In3GaAl2As6 (Cm)

The starting structure is that of InAs (F-43m), with 1/3 of the In replaced by Al and 1/6 of the In replaced by Ga in one ordered arrangement.

How was it computed?
VASP relaxed the cell in HSE06, with PBE PAW potentials (Al, Ga_d, As, In_d), a 450 eV cutoff, Gaussian smearing of 0.02 eV, 25% exact exchange screened at 0.2 1/Å, and energies, forces and stresses corrected to twice the k-points along each axis by r2SCAN's change. A copy was also relaxed with r2SCAN (VASP).

Computing times, on virtual CPUs of a shared Intel Xeon server
Method | k-points | One run
HSE06 (VASP) | 3×3×1 | 8.9 min on 2 CPUs
r2SCAN (VASP) | 6×6×2 | 5.2 min on 4 CPUs
TPSS (VASP) | 6×6×2 | 3.1 min on 6 CPUs
TASK (VASP) | 6×6×2 | 64 min on 1 CPU
r2SCANh (VASP) | 4×4×1 | 5.6 min on 8 CPUs
One run is the wall time to compute the 12-atom cell from scratch, at fixed geometry with those k-points, plus any analysis of its bands, orbitals and charges, which differs between methods. Semilocal runs correct the energies, forces and stresses of HSE06 (VASP) for a coarse k-mesh, and a single run's time leaves them out.

Optical values are for the mean permittivity over polarisations, from direct transitions, broadened by 0.1 eV or more, and lack excitons, local fields and phonons. They have a k-mesh of their own (8×8×4), which can leave them a few per cent off. For HSE06 they come from its own bands, often on a coarser mesh. The onset of absorption is not the band gap. In tests on known crystals, it was typically 23% too low in PBEsol and 8% too low in r2SCAN, but 9% too high with the hybrid HSE06. The HSE06 k-mesh is coarse, which can put its gap about 0.1 eV off.

Where are the atoms?
data_In3GaAl2As6
_symmetry_space_group_name_H-M 'Cm'
_symmetry_Int_Tables_number 8
_cell_length_a 13.795
_cell_length_b 4.156
_cell_length_c 11.777
_cell_angle_alpha 90
_cell_angle_beta 115.27
_cell_angle_gamma 90
loop_
_atom_site_label
_atom_site_fract_x
_atom_site_fract_y
_atom_site_fract_z
Al1 0.4982 0 0.6237
Al2 0.8344 0 0.7872
Ga1 0.8344 0 0.2976
As1 0.9915 0 0.9884
As2 0.6721 0 0.3334
As3 0.9931 0 0.504
As4 0.3434 0 0.6772
As5 0.6683 0 0.8171
As6 0.3316 0 0.1789
In1 0.4972 0 0.1242
In2 0.1684 0 0.4648
In3 0.1674 0 0.9536

What does the calculation predict?
Property | HSE06 | r2SCAN
Band gap (eV) | 1.23 | 0.85
Formation energy (eV/atom) | −0.465 | −0.469
Volume per atom (Å³) | 25.44 | 25.49
Onset of strong absorption (10 per μm), in eV | 2.55 | 2.14

In HSE06 the gap is direct; the valence edge is mainly As p; the conduction edge is mainly As s and In s. VdW-DF-cx in the program VASP disagrees on the band gap, giving 0.31 eV. Local-orbital PBEsol in the program GPAW disagrees on the band gap, giving 0.35 eV. The tight-binding model GFN1-xTB has no result, as it failed a test of convergence.

What is known of its stability?
At 0 K, PBEsol in the program GPAW finds no imaginary vibration at the zone centre.